Relaxed structures: SnGe2SiO8

In SnGe2SiO8, every Sn atom was replaced by Zr, Hf or Pb. Each began in the structure of SnGe2SiO8, and the atoms and the lattice relaxed within its symmetry.

ZrGe2SiO8 (C2), relaxed in PBE (VASP):
{"group": "C2", "cell": {"a": 7.555, "b": 7.513, "c": 7.6, "beta": 90.47}, "sites": [["Ge", "4c", 0.1885, 0.4995, 0.7725], ["O", "4c", 0.0465, 0.6752, 0.7184], ["O", "4c", 0.0614, 0.3127, 0.8329], ["O", "4c", 0.1636, 0.0591, 0.0577], ["O", "4c", 0.2018, 0.9544, 0.426], ["Si", "2a", 0, 0.1902, 0], ["Zr", "2b", 0, 0.808, 0.5]]}

HfGe2SiO8 (C2), relaxed in PBE (VASP) (doubtful):
{"group": "C2", "cell": {"a": 7.572, "b": 7.536, "c": 7.569, "beta": 90.39}, "sites": [["Ge", "4c", 0.1905, 0.4995, 0.7711], ["Hf", "2b", 0, 0.8069, 0.5], ["O", "4c", 0.0489, 0.6738, 0.7151], ["O", "4c", 0.063, 0.3141, 0.8329], ["O", "4c", 0.1628, 0.0611, 0.0588], ["O", "4c", 0.1991, 0.9521, 0.4269], ["Si", "2a", 0, 0.1919, 0]]}

PbGe2SiO8 (C2), held on the lattice of SnGe2SiO8, relaxed in PBE (VASP):
{"group": "C2", "cell": {"a": 7.252, "b": 7.214, "c": 7.517, "beta": 90.06}, "sites": [["Ge", "4c", 0.1755, 0.5014, 0.2261], ["O", "4c", 0.0222, 0.3101, 0.248], ["O", "4c", 0.0457, 0.7015, 0.1764], ["O", "4c", 0.1745, 0.962, 0.9532], ["O", "4c", 0.2235, 0.0152, 0.5595], ["Pb", "2b", 0, 0.1924, 0.5], ["Si", "2a", 0, 0.8269, 0]]}
